Relaxed structures: TiSnS3Se

One point defect at a time was put into TiSnS3Se: Sn-on-Ti antisite; Se vacancy; Se-on-Sn antisite. The perfect cell has 24 atoms. Its lattice was held, and the atoms relaxed.

TiSnS3Se (P3m1), relaxed in r2SCAN+D3(BJ) (VASP):
{"group": "P3m1", "cell": {"a": 3.589, "c": 11.77}, "sites": [["S", "1a", 0, 0, 0.366], ["S", "1a", 0, 0, 0.8899], ["S", "1b", "1/3", "2/3", 0.1158], ["Se", "1b", "1/3", "2/3", 0.6324], ["Sn", "1c", "2/3", "1/3", 0.4927], ["Ti", "1c", "2/3", "1/3", 0.0032]]}

A neutral Sn-on-Ti antisite in TiSnS3Se (P3m1), 24-atom cell, relaxed in r2SCAN+D3(BJ) (VASP):
{"group": "P3m1", "cell": {"a": 7.179, "c": 11.77}, "sites": [["S", "1b", "1/3", "2/3", 0.8831], ["S", "1c", "2/3", "1/3", 0.1108], ["S", "1c", "2/3", "1/3", 0.6341], ["S", "3d", 0.1667, 0.3333, 0.6342], ["S", "3d", 0.1734, 0.3467, 0.1139], ["S", "3d", 0.3466, 0.1733, 0.8801], ["Se", "1b", "1/3", "2/3", 0.3675], ["Se", "3d", 0.3336, 0.1668, 0.3672], ["Sn", "1a", 0, 0, 0.5076], ["Sn", "1a", 0, 0, 0.9971], ["Sn", "3d", 0, 0.5, 0.5079], ["Ti", "3d", 0.5001, 0.0001, 0.9966]]}

A neutral Sn-on-Ti antisite in TiSnS3Se (P3m1), 24-atom cell, relaxed in PBE+D3(BJ) (VASP):
{"group": "P3m1", "cell": {"a": 7.146, "c": 11.489}, "sites": [["S", "1b", "1/3", "2/3", 0.8793], ["S", "1c", "2/3", "1/3", 0.1148], ["S", "1c", "2/3", "1/3", 0.6396], ["S", "3d", 0.1668, 0.3335, 0.6396], ["S", "3d", 0.1746, 0.3492, 0.1182], ["S", "3d", 0.3491, 0.1745, 0.8761], ["Se", "1b", "1/3", "2/3", 0.3615], ["Se", "3d", 0.3337, 0.1668, 0.3614], ["Sn", "1a", 0, 0, 0.5079], ["Sn", "1a", 0, 0, 0.9971], ["Sn", "3d", 0, 0.5, 0.508], ["Ti", "3d", 0.5001, 0.0001, 0.9966]]}

A neutral Se vacancy in TiSnS3Se (P3m1), 24-atom cell, relaxed in r2SCAN+D3(BJ) (VASP):
23
Lattice="7.1788 0 0 -3.5894 6.217 0 0 0 11.7695" pbc="T T T"
Ti 3.503 1.997 0.016
Ti -0.067 2.239 0.01
S 5.37 1.079 1.343
S -0.033 4.186 1.338
S 3.573 4.221 1.333
S 1.784 1.073 1.361
Se -1.914 3.315 4.309
Se 1.89 3.313 4.309
Se 3.58 0.015 4.362
Sn -0.012 1.7 5.462
Sn 3.578 2.078 5.984
Sn -1.672 5.101 6.186
Sn 1.651 5.102 6.186
S 1.792 1.002 7.445
S 5.362 1.002 7.448
S -0.01 3.803 7.436
S 3.578 4.157 7.52
S -0.017 0.035 10.431
S 3.559 0.059 10.439
S -1.803 3.155 10.444
S 1.779 3.145 10.461
Ti -1.827 5.212 11.759
Ti 1.903 5.24 11.767

A neutral Se vacancy in TiSnS3Se (P3m1), 24-atom cell, relaxed in PBE+D3(BJ) (VASP):
23
Lattice="7.1462 0 0 -3.5731 6.1888 0 0 0 11.489" pbc="T T T"
Ti 3.476 1.977 0.02
Ti -0.099 2.234 0
S -0.036 4.165 1.345
S 3.559 4.2 1.34
S 1.781 1.057 1.382
S 5.347 1.073 1.355
Se 1.892 3.29 4.13
Se 5.236 3.29 4.13
Se 3.566 0.023 4.188
Sn -0.009 1.7 5.343
Sn 3.564 2.071 5.86
Sn -1.677 5.087 6.024
Sn 1.661 5.089 6.025
S 1.782 1.005 7.34
S 5.344 1.005 7.343
S -0.008 3.768 7.28
S 3.563 4.141 7.409
S -0.02 0.035 10.139
S 3.533 0.062 10.14
S -1.802 3.138 10.148
S 1.769 3.127 10.172
Ti -1.803 5.207 11.474
Ti 1.912 5.199 11.487

A neutral Se-on-Sn antisite in TiSnS3Se (P3m1), 24-atom cell, relaxed in r2SCAN+D3(BJ) (VASP):
{"group": "P3m1", "cell": {"a": 7.179, "c": 11.77}, "sites": [["S", "1b", "1/3", "2/3", 0.884], ["S", "1c", "2/3", "1/3", 0.1111], ["S", "1c", "2/3", "1/3", 0.6342], ["S", "3d", 0.1643, 0.3286, 0.6335], ["S", "3d", "1/6", 0.3333, 0.11], ["S", "3d", 0.3337, 0.1669, 0.8843], ["Se", "1a", 0, 0, 0.4954], ["Se", "1b", "1/3", "2/3", 0.3694], ["Se", "3d", 0.3318, 0.1659, 0.3672], ["Sn", "3d", 0.0035, 0.5018, 0.5115], ["Ti", "1a", 0, 0, 0.9966], ["Ti", "3d", 0.0002, 0.5001, 0.9967]]}

A neutral Se-on-Sn antisite in TiSnS3Se (P3m1), 24-atom cell, relaxed in PBE+D3(BJ) (VASP):
{"group": "P3m1", "cell": {"a": 7.146, "c": 11.489}, "sites": [["S", "1b", "1/3", "2/3", 0.8802], ["S", "1c", "2/3", "1/3", 0.1153], ["S", "1c", "2/3", "1/3", 0.6401], ["S", "3d", 0.163, 0.326, 0.6384], ["S", "3d", 0.1667, 0.3334, 0.1138], ["S", "3d", 0.3339, 0.1669, 0.8809], ["Se", "1a", 0, 0, 0.4955], ["Se", "1b", "1/3", "2/3", 0.3639], ["Se", "3d", 0.3314, 0.1657, 0.3612], ["Sn", "3d", 0.0029, 0.5015, 0.5116], ["Ti", "1a", 0, 0, 0.996], ["Ti", "3d", 0.0008, 0.5004, 0.9971]]}
